Computed properties of Hf4ZrTiN4 (Pm)

This crystal was modelled from Hf2ZrN2 (P2/m; itself made from Hf3N2 by substitution) by replacing 50% of the Zr by Ti in an ordered pattern.

Structure relaxed by PBEsol in the program GPAW. Also run on that structure: LAK (VASP). Relaxed separately: the machine-learned potential PET-MAD-S 1.6.

Computing times, on virtual CPUs of a shared server
Method | k-points | One run
PBEsol (GPAW) | 6×10×4 | 3.4 min on 8 CPUs
LAK (VASP) | 6×10×4 | not given
PET-MAD-S 1.6 | n/a | under 1 s on 1 CPU
One run is the wall time to compute the 10-atom cell from scratch, at fixed geometry with those k-points, plus any analysis of its bands, orbitals and charges, which differs between methods.

The density of states is a broadened average over interpolated bands, and can be 20% or more from the value at the Fermi level itself. The k-mesh alone can make changes of about 3% in the density of states, so its trend here is hardly resolved.

Property | Method and value
Formation energy (eV/atom) | PBEsol gives −1.570, PET-MAD-S 1.6 gives −1.574
Volume per atom (Å³) | PBEsol gives 13.34, PET-MAD-S 1.6 gives 13.60
Bulk modulus (GPa) | PET-MAD-S 1.6 gives 178
Density of states within 0.4 eV of E_F (states/eV per atom) | PBEsol gives 0.45, LAK gives 0.33

It has no band gap in PBEsol.

At 0 K, PET-MAD-S 1.6 finds no imaginary vibration in a supercell of 80 atoms. Its PBEsol energy of mixing from Hf2ZrN2 and Hf2TiN2 in the P2/m structure is +12 meV/atom.

The crystal is monoclinic (Pm). Its primitive cell in POSCAR format:
Hf4ZrTiN4
1.0
5.4939 0 0.0091
0 3.1761 0
-1.8186 0 7.6434
N Ti Zr Hf
4 1 1 4
Direct
0.6145 0 0.832
0.3945 0 0.1705
0.1088 0.5 0.8343
0.8854 0.5 0.1738
0.776 0 0.3279
0.2212 0 0.6636
0.9989 0 0.0021
0.2747 0.5 0.3367
0.7235 0.5 0.6568
0.5023 0.5 0.0022